Relaxed structures: Ca4NPTe

In Ca4NPTe, a fraction x of the Te atoms was replaced by Se. Every composition used one cell of 14 atoms with 2 of these sites, and the atoms and the lattice relaxed.

Ca8N2P2TeSe (Amm2), relaxed in PBEsol (our DFT code):
{"group": "Amm2", "cell": {"a": 6.533, "b": 6.523, "c": 14.987}, "sites": [["Ca", "2a", 0, 0, 0.5954], ["Ca", "2a", 0, 0, 0.919], ["Ca", "2b", 0.5, 0, 0.0798], ["Ca", "2b", 0.5, 0, 0.4096], ["Ca", "8f", 0.2532, 0.2479, 0.7483], ["N", "2a", 0, 0, 0.7493], ["N", "2b", 0.5, 0, 0.2507], ["P", "2a", 0, 0, 0.1137], ["P", "2b", 0.5, 0, 0.8862], ["Se", "2b", 0.5, 0, 0.6082], ["Te", "2a", 0, 0, 0.3946]]}

Ca8N2P2TeSe (Amm2), relaxed in LDA (CP2K):
{"group": "Amm2", "cell": {"a": 6.485, "b": 6.475, "c": 14.884}, "sites": [["Ca", "2a", 0, 0, 0.5944], ["Ca", "2a", 0, 0, 0.9198], ["Ca", "2b", 0.5, 0, 0.0789], ["Ca", "2b", 0.5, 0, 0.4109], ["Ca", "8f", 0.2533, 0.2479, 0.7483], ["N", "2a", 0, 0, 0.7494], ["N", "2b", 0.5, 0, 0.2509], ["P", "2a", 0, 0, 0.1138], ["P", "2b", 0.5, 0, 0.886], ["Se", "2b", 0.5, 0, 0.6084], ["Te", "2a", 0, 0, 0.3944]]}

Ca4NPSe (Cmcm), relaxed in PBEsol (our DFT code):
{"group": "Cmcm", "cell": {"a": 6.48, "b": 14.765, "c": 6.486}, "sites": [["Ca", "4c", 0, 0.081, 0.75], ["Ca", "4c", 0, 0.4111, 0.75], ["Ca", "8d", 0.25, 0.25, 0], ["N", "4c", 0, 0.2516, 0.75], ["P", "4c", 0, 0.1129, 0.25], ["Se", "4c", 0, 0.3913, 0.25]]}
